Relaxed structures: Ti2TaNbRu4

One point defect at a time was put into Ti2TaNbRu4: Ru-on-Ti antisite (site 2 of 2); Ti-on-Nb antisite; B interstitial. The perfect cell has 32 atoms. Its lattice was held, and the atoms relaxed.

A neutral Ru-on-Ti antisite (site 2 of 2) in Ti2TaNbRu4 (P4/mmm), 32-atom cell, relaxed in PBEsol:
{"group": "I4/mmm", "cell": {"a": 8.75, "c": 12.394}, "sites": [["Nb", "8h", 0.2371, 0.2371, 0], ["Ru", "2a", 0, 0, 0], ["Ru", "16n", 0, 0.2472, 0.3767], ["Ru", "16n", 0, 0.2599, 0.1313], ["Ta", "4d", 0, 0.5, 0.25], ["Ta", "4e", 0, 0, 0.24], ["Ti", "2b", 0, 0, 0.5], ["Ti", "4c", 0, 0.5, 0], ["Ti", "8f", 0.25, 0.25, 0.25]]}

A neutral Ti-on-Nb antisite in Ti2TaNbRu4 (P4/mmm), 32-atom cell, relaxed in PBEsol:
{"group": "I4/mmm", "cell": {"a": 8.75, "c": 12.394}, "sites": [["Nb", "2b", 0, 0, 0.5], ["Nb", "4c", 0, 0.5, 0], ["Ru", "16n", 0, 0.2479, 0.1245], ["Ru", "16n", 0, 0.2497, 0.3742], ["Ta", "8f", 0.25, 0.25, 0.25], ["Ti", "2a", 0, 0, 0], ["Ti", "4d", 0, 0.5, 0.25], ["Ti", "4e", 0, 0, 0.2488], ["Ti", "8h", 0.2492, 0.2492, 0]]}

A neutral B interstitial in Ti2TaNbRu4 (P4/mmm), 32-atom cell, relaxed in PBEsol:
{"group": "Immm", "cell": {"a": 8.75, "b": 8.75, "c": 12.394}, "sites": [["B", "2b", 0, 0.5, 0.5], ["Nb", "4g", 0, 0.2489, 0], ["Nb", "4h", 0, 0.2552, 0.5], ["Ru", "4i", 0, 0, 0.1239], ["Ru", "4i", 0, 0, 0.3765], ["Ru", "4j", 0, 0.5, 0.1175], ["Ru", "4j", 0, 0.5, 0.3414], ["Ru", "16o", 0.2477, 0.2516, 0.126], ["Ta", "8m", 0.246, 0, 0.2525], ["Ti", "4e", 0.2438, 0.5, 0.5], ["Ti", "4f", 0.2477, 0, 0.5], ["Ti", "8l", 0, 0.2485, 0.2491]]}
